Crystal record: RuAuGe2 (Pmn21)

RuAuGe2 was modelled from IrAuGe2 (Pmn21; itself made from PtSi by substitution) by replacing Ir by Ru.

How was it computed?
We optimised the atoms and lattice with plane-wave PBEsol in GPAW, keeping the symmetry. For comparison we relaxed it with the machine-learned potential PET-OMat-S.

Computing times, on virtual CPUs of a shared server
Method | k-points | One run
PBEsol (GPAW) | 10×7×6 | 4 min on 4 CPUs
PET-OMat-S | n/a | under 1 s on 1 CPU
One run is the wall time to compute the 8-atom cell from scratch, at fixed geometry with those k-points, plus any analysis of its bands, orbitals and charges, which differs between methods.

The density of states is a broadened average over interpolated bands, and can be 20% or more from the value at the Fermi level itself.

Where are the atoms?
The crystal is orthorhombic (Pmn21). Its primitive cell in extended XYZ format, in Å:
8
Lattice="3.6675 0 0 0 5.6096 0 0 0 6.295" pbc="T T T"
Ge 1.834 0.435 5.756
Ge 0 2.497 0.502
Ge 1.834 3.113 3.649
Ge 0 5.175 2.609
Ru 0 1.421 4.389
Ru 1.834 4.188 1.241
Au 1.834 1.332 1.943
Au 0 4.278 5.091

What is known of its stability?
At 0 K, PET-OMat-S finds it unstable, with imaginary vibration in a supercell of 64 atoms (down to 67i cm⁻¹).

What does the calculation predict?
Property | Method and value
Formation energy (eV/atom) | PBEsol gives −0.124, PET-OMat-S gives −0.060
Volume per atom (Å³) | PBEsol gives 16.19, PET-OMat-S gives 16.91
Bulk modulus (GPa) | PET-OMat-S gives 126
Density of states at E_F (states/eV per atom) | PBEsol gives 0.33

It has no band gap in PBEsol, and the states at the Fermi level are mainly Ru d.